Crystal record: Ti6CSe2 (C2/m)

The starting structure is a calculated one from the Alexandria database (agm005774110).

r2SCAN: meta-GGA DFT (VASP), gave the structure
PBEsol: plane-wave DFT (VASP), relaxed for itself
SevenNet-l3i5: machine-learned potential, relaxed for itself

Computing times, on virtual CPUs of a shared Intel Xeon server
Method | k-points | One run
r2SCAN (VASP) | 10×10×4 | not given
r2SCAN (GPAW) | 10×10×4 | 10 min on 8 CPUs
PBEsol (VASP) | 10×10×4 | not given
rMS-RPBEl (VASP) | 10×10×4 | not given
SevenNet-l3i5 | n/a | under 1 s on 1 CPU
One run is the wall time to compute the 9-atom cell from scratch, at fixed geometry with those k-points, plus any analysis of its bands, orbitals and charges, which differs between methods.

The formation energy's elemental references include diamond-cubic C. The density of states is a broadened average over interpolated bands, and can be 20% or more from the value at the Fermi level itself.

data_Ti6CSe2
_symmetry_space_group_name_H-M 'C2/m'
_symmetry_Int_Tables_number 12
_cell_length_a 10.211
_cell_length_b 3.304
_cell_length_c 7.937
_cell_angle_alpha 90
_cell_angle_beta 90.53
_cell_angle_gamma 90
loop_
_atom_site_label
_atom_site_fract_x
_atom_site_fract_y
_atom_site_fract_z
C1 0 0 0
Ti1 0.0457 0 0.7378
Ti2 0.3605 0 0.5544
Ti3 0.6299 0 0.0453
Se1 0.2518 0 0.2492

At 0 K, SevenNet-l3i5 finds no imaginary vibration in a supercell of 72 atoms.

Formation energy (eV/atom): r2SCAN gives −0.882, PBEsol gives −0.868, SevenNet-l3i5 gives −0.847
Volume per atom (Å³): r2SCAN gives 14.88, PBEsol gives 14.43, SevenNet-l3i5 gives 15.37
Bulk modulus (GPa): SevenNet-l3i5 gives 141
Density of states at E_F (states/eV per atom): r2SCAN gives 0.67, PBEsol gives 0.69

It has no band gap in r2SCAN, and the states at the Fermi level are mainly Ti d.